Relaxed structures: Y2Sc2InN5

Biaxial strain was applied to Y2Sc2InN5 in the (11-20) plane. Positive strain is tensile. The atoms and the rest of the lattice relaxed, so that the only stress is the imposed one.

Y2Sc2InN5 (R3m), -1.5% biaxial strain in the (11-20) plane, relaxed in PBE (VASP):
{"group": "Cm", "cell": {"a": 5.713, "b": 3.378, "c": 13.424, "beta": 98.15}, "sites": [["In", "2a", 0.0994, 0.5, 0.7916], ["N", "2a", 0.1009, 0, 0.3133], ["N", "2a", 0.2, 0.5, 0.1], ["N", "2a", 0.3003, 0, 0.8909], ["N", "2a", 0.396, 0.5, 0.6888], ["N", "2a", 0.4991, 0, 0.503], ["Sc", "2a", 0.2013, 0, 0.5997], ["Sc", "2a", 0.3021, 0.5, 0.41], ["Y", "2a", 0.4017, 0, 0.2085], ["Y", "2a", 0.4992, 0.5, 0.9941]]}

Y2Sc2InN5 (R3m), -3% biaxial strain in the (11-20) plane, relaxed in PBE (VASP):
{"group": "Cm", "cell": {"a": 5.626, "b": 3.41, "c": 13.22, "beta": 98.15}, "sites": [["In", "2a", 0.1014, 0.5, 0.7914], ["N", "2a", 0.0977, 0, 0.3135], ["N", "2a", 0.2001, 0.5, 0.0999], ["N", "2a", 0.3034, 0, 0.8905], ["N", "2a", 0.3956, 0.5, 0.6885], ["N", "2a", 0.4974, 0, 0.5031], ["Sc", "2a", 0.202, 0, 0.5999], ["Sc", "2a", 0.3009, 0.5, 0.4104], ["Y", "2a", 0.0005, 0, 0.9939], ["Y", "2a", 0.401, 0, 0.2087]]}

Y2Sc2InN5 (R3m), -4.5% biaxial strain in the (11-20) plane, relaxed in PBE (VASP):
{"group": "Cm", "cell": {"a": 5.539, "b": 3.447, "c": 13.015, "beta": 98.15}, "sites": [["In", "2a", 0.1035, 0.5, 0.7913], ["N", "2a", 0.0945, 0, 0.3136], ["N", "2a", 0.2001, 0.5, 0.0998], ["N", "2a", 0.3064, 0, 0.8901], ["N", "2a", 0.3949, 0.5, 0.6881], ["N", "2a", 0.4954, 0, 0.5029], ["Sc", "2a", 0.2026, 0, 0.6002], ["Sc", "2a", 0.2999, 0.5, 0.4109], ["Y", "2a", 0.0022, 0, 0.9938], ["Y", "2a", 0.4006, 0, 0.2091]]}

Y2Sc2InN5 (R3m), -4.5% biaxial strain in the (11-20) plane, other dimensions held, relaxed in PBE (VASP):
{"group": "Cm", "cell": {"a": 5.539, "b": 3.349, "c": 13.015, "beta": 98.15}, "sites": [["In", "2a", 0.1008, 0.5, 0.7909], ["N", "2a", 0.0989, 0, 0.3143], ["N", "2a", 0.2002, 0.5, 0.1001], ["N", "2a", 0.3025, 0, 0.89], ["N", "2a", 0.3958, 0.5, 0.6885], ["N", "2a", 0.498, 0, 0.5033], ["Sc", "2a", 0.2013, 0, 0.5998], ["Sc", "2a", 0.3011, 0.5, 0.4106], ["Y", "2a", 0.0002, 0, 0.9935], ["Y", "2a", 0.4013, 0, 0.2089]]}
